Relaxed structures: La2Pd4InAl3

In La2Pd4InAl3, one Al atom in 9 (5-fold site) was replaced by Fe, Zn or Cd. All runs used one cell of 30 atoms, in which the atoms and the lattice relaxed.

La2Pd4InAl3 (C222), relaxed in r2SCAN:
{"group": "C222", "cell": {"a": 6.296, "b": 6.421, "c": 10.133}, "sites": [["Al", "2d", 0, 0, 0.5], ["Al", "4k", 0.25, 0.25, 0.1134], ["In", "2c", 0, 0.5, 0.5], ["La", "4k", 0.25, 0.25, 0.7582], ["Pd", "2a", 0, 0, 0], ["Pd", "2b", 0, 0.5, 0], ["Pd", "4k", 0.25, 0.25, 0.3575]]}

La2Pd4InAl3 (C222), relaxed in PBEsol:
{"group": "C222", "cell": {"a": 6.238, "b": 6.338, "c": 10.106}, "sites": [["Al", "2d", 0, 0, 0.5], ["Al", "4k", 0.25, 0.25, 0.1151], ["In", "2c", 0, 0.5, 0.5], ["La", "4k", 0.25, 0.25, 0.7581], ["Pd", "2a", 0, 0, 0], ["Pd", "2b", 0, 0.5, 0], ["Pd", "4k", 0.25, 0.25, 0.3577]]}

Fe substituting for Al (5-fold site) in La2Pd4InAl3 (C222), 1 in 9, spin-polarized, relaxed in r2SCAN:
30
Lattice="4.4797 4.4752 0 -8.941 4.4568 0 0 0 10.2158" pbc="T T T"
Pd -4.467 4.463 0.018
Pd -2.228 6.701 0.015
Al -2.211 4.444 1.164
Al -6.724 4.481 1.164
Al 2.243 4.472 1.193
La 0.003 2.235 2.485
La -4.46 6.701 2.457
La 0.005 6.7 2.457
Pd -6.699 4.451 3.644
Pd -2.236 4.474 3.644
Pd 2.243 4.472 3.669
In -2.273 2.24 5.108
Al -4.467 4.463 5.124
Al 0.003 4.488 5.109
In -6.662 6.686 5.108
In -2.228 6.701 5.123
Al -4.458 8.913 5.109
Pd 0.003 2.235 6.48
Pd -4.487 2.243 6.604
Pd -4.448 6.683 6.604
La -2.203 4.442 7.77
La -6.732 4.484 7.77
La 2.243 4.472 7.758
Fe 0.003 2.235 8.94
Al -4.469 6.702 9.076
Al 0.013 6.699 9.076
Pd -0.018 0.013 10.198
Pd -2.222 2.213 10.194
Pd 2.229 2.256 10.194
Pd 0.024 4.456 10.198

Fe substituting for Al (5-fold site) in La2Pd4InAl3 (C222), 1 in 9, spin-polarized, relaxed in PBEsol:
30
Lattice="4.369 4.3633 0 -8.8138 4.4392 0 0 0 10.2888" pbc="T T T"
Pd -4.42 4.414 0.022
Pd -2.235 6.596 0.02
Al -2.187 4.364 1.18
Al 2.172 4.376 1.248
Al -6.652 4.464 1.18
La -0.013 2.194 2.533
La -4.415 6.601 2.468
La -0.055 6.59 2.468
Pd -6.601 4.402 3.648
Pd -2.238 4.425 3.648
Pd 2.172 4.376 3.71
In -2.285 2.233 5.141
Al -0.044 4.428 5.139
In -6.554 6.595 5.141
Al -4.426 8.763 5.139
Al -4.42 4.414 5.177
In -2.235 6.596 5.179
Pd -0.013 2.194 6.465
Pd -4.433 2.24 6.705
Pd -4.406 6.587 6.705
La -2.183 4.365 7.844
La 2.172 4.376 7.798
La -6.656 4.463 7.844
Fe -0.013 2.194 8.864
Al -0.001 6.546 9.17
Al -4.469 6.645 9.17
Pd -0.037 0.094 10.255
Pd -2.117 2.169 10.252
Pd 2.092 2.219 10.252
Pd 0.012 4.295 10.255

Zn substituting for Al (5-fold site) in La2Pd4InAl3 (C222), 1 in 9, relaxed in r2SCAN:
30
Lattice="4.5289 4.5258 0 -8.9782 4.4462 0 0 0 10.1021" pbc="T T T"
Pd -2.295 2.237 0.007
Pd -4.476 4.473 0.001
Pd 0.026 4.556 0.009
Pd -6.657 6.709 0.007
Pd -2.211 6.736 0
Pd -4.449 8.915 0.009
Al 2.278 4.513 1.142
Al -6.727 4.46 1.151
Al -2.225 4.485 1.151
La 0.013 2.25 2.418
La -4.464 6.728 2.432
La 0.042 6.743 2.432
Pd -6.732 4.46 3.62
Pd -2.219 4.485 3.62
Pd 2.278 4.513 3.604
In -2.248 2.229 5.044
Al 0.034 4.501 5.047
Al 4.521 4.524 5.047
In -6.704 6.717 5.044
Al -4.476 4.473 5.064
In -2.211 6.736 5.063
Pd 0.013 2.25 6.445
Pd -4.464 6.725 6.49
Pd 0.041 6.746 6.49
La -2.184 4.448 7.67
La -6.768 4.498 7.67
La 2.278 4.513 7.688
Al -4.513 2.248 8.942
Al -4.439 6.698 8.942
Zn 0.013 2.25 8.977

Zn substituting for Al (5-fold site) in La2Pd4InAl3 (C222), 1 in 9, relaxed in PBEsol:
30
Lattice="4.4626 4.4593 0 -8.8902 4.4243 0 0 0 10.0777" pbc="T T T"
Pd -2.271 2.221 0.005
Pd -4.439 4.436 0.005
Pd 0.008 4.5 0.007
Pd -6.608 6.651 0.005
Pd -2.208 6.666 0.003
Pd -4.424 8.832 0.007
Al 2.237 4.454 1.149
Al -6.663 4.43 1.167
Al -2.216 4.442 1.167
La 0.006 2.224 2.41
La -4.435 6.665 2.43
La 0.019 6.667 2.43
Pd -6.67 4.429 3.615
Pd -2.209 4.443 3.615
Pd 2.237 4.454 3.591
In -2.225 2.21 5.029
In 2.237 2.238 5.029
Al 0.02 4.447 5.031
Al 4.454 4.46 5.031
Al -4.439 4.436 5.055
In -2.208 6.666 5.056
Pd 0.006 2.224 6.434
Pd -4.44 6.668 6.471
Pd 0.024 6.664 6.471
La -2.17 4.4 7.652
La -6.709 4.472 7.652
La 2.237 4.454 7.67
Al -4.471 2.239 8.904
Zn 0.006 2.224 8.938
Al -4.408 6.633 8.904

Cd substituting for Al (5-fold site) in La2Pd4InAl3 (C222), 1 in 9, relaxed in r2SCAN:
30
Lattice="4.5606 4.5475 0 -9.0817 4.5072 0 0 0 10.0696" pbc="T T T"
Pd -4.534 4.521 0.006
Pd -2.254 6.794 0
Pd -2.504 2.294 0.058
Pd -0.022 4.769 0.067
Pd -6.564 6.747 0.058
Pd -4.486 8.82 0.067
Al 2.287 4.541 1.097
Al -6.802 4.509 1.161
Al -2.267 4.533 1.161
La -4.551 2.26 2.435
La 0.007 2.267 2.422
La -4.517 6.781 2.435
Pd -6.82 4.52 3.632
Pd -2.249 4.521 3.632
Pd 2.287 4.541 3.571
In -2.285 2.236 5.016
In 2.298 2.298 5.016
Al -4.534 4.521 5.048
Al 0.032 4.54 5.022
Al 4.542 4.541 5.022
In -2.254 6.794 5.044
Pd 0.007 2.267 6.34
Pd -4.528 6.79 6.419
Pd 0.02 6.799 6.419
La -2.214 4.481 7.641
La -6.855 4.56 7.641
La 2.287 4.541 7.676
Al -4.624 2.336 8.844
Al -4.444 6.706 8.844
Cd 0.007 2.267 9.043

Cd substituting for Al (5-fold site) in La2Pd4InAl3 (C222), 1 in 9, relaxed in PBEsol:
30
Lattice="4.4085 4.3945 0 -9.0625 4.6399 0 0 0 10.0615" pbc="T T T"
Pd -4.572 4.558 0.012
Pd -2.368 6.755 0.007
Pd -2.544 2.372 0.054
Pd -0.177 4.733 0.064
Pd -6.6 6.744 0.054
Pd -4.559 8.778 0.064
Al 2.163 4.435 1.016
Al -6.777 4.561 1.227
Al -2.368 4.555 1.227
La -0.041 2.238 2.385
La -0.119 6.707 2.461
La -4.616 6.804 2.461
Pd 2.163 4.435 3.489
Pd -2.31 4.506 3.671
Pd -6.834 4.61 3.671
Al -0.037 0.025 5.005
In -2.262 2.222 4.996
In 2.18 2.254 4.996
Al -0.045 4.451 5.005
Al -4.572 4.558 5.058
In -2.368 6.755 5.067
Pd -0.041 2.238 6.399
Pd -0.089 6.685 6.383
Pd -4.647 6.826 6.383
La -2.26 4.444 7.632
La -6.884 4.672 7.632
La 2.163 4.435 7.669
Al -4.638 2.423 8.789
Al -4.506 6.693 8.789
Cd -0.041 2.238 9.072
